Relaxed structures from a DFT study of S on O's site in PbTiO3 (P4mm)

They can include metastable forms and reference structures, such as a clean host or a free molecule. Learned potentials proposed many of the starting structures, and made any amorphous part.

A periodic cell (O35Pb12STi12, charge +3, atomic moments summing to 0.8 μB), relaxed in r2SCAN:
60
Lattice="7.6846 -3.8423 4.4826 3.8423 7.6846 -4.4826 -3.8423 7.6846 4.4826" pbc="T T T"
O 3.821 5.748 -2.797
Ti 5.716 5.722 -2.336
O 5.703 5.761 -0.572
O 1.98 9.634 -0.646
O 1.971 2.03 -0.503
O 1.955 5.761 -0.533
Pb 4.018 3.893 0.005
Pb 7.679 3.828 0.126
Pb 3.791 7.623 0.108
Pb 7.686 7.638 0.109
Pb 0.022 7.669 0.092
Pb -0.026 11.468 0.08
Pb 3.641 11.592 0.187
Ti 1.892 1.674 1.366
O -0.002 1.904 1.5
O 3.839 1.876 1.541
O 1.897 -0.101 1.572
O 5.77 -0.024 1.688
O 7.68 1.899 1.737
O 9.599 3.827 1.683
O 5.759 3.852 1.68
O 0.046 5.684 1.697
O 3.808 5.712 1.69
O 7.672 5.787 1.676
O 1.933 7.684 1.74
O 5.721 7.701 1.694
O 0.021 9.59 1.721
O 3.849 9.633 1.684
O 1.874 11.506 1.744
Ti 5.724 1.913 2.094
Ti 9.63 5.749 2.075
Ti 9.593 1.91 2.182
O 1.936 3.681 2.166
Ti 1.934 5.825 2.187
Ti 5.769 5.77 2.151
Ti 1.949 9.59 2.183
Ti 5.746 9.604 2.218
S 1.95 2.705 3.455
O 5.713 -1.861 3.928
O 5.735 1.918 3.872
O -1.925 5.652 3.902
O 5.801 5.741 3.925
O 1.939 5.797 3.946
O 1.96 9.611 3.941
O 5.758 9.562 3.985
Pb 7.484 0.085 4.418
Pb 7.487 11.339 4.445
Pb 0.184 7.527 4.487
Pb 3.871 7.693 4.633
Pb 4.058 3.95 4.717
O 5.745 0.003 6.088
O 3.825 1.934 6.197
O -0.023 5.75 6.186
O 5.783 7.663 6.22
O 1.936 3.835 6.317
O 5.833 3.838 6.258
O 3.892 5.756 6.258
Ti 5.762 1.879 6.629
Ti 1.911 5.725 6.648
Ti 5.818 5.798 6.654
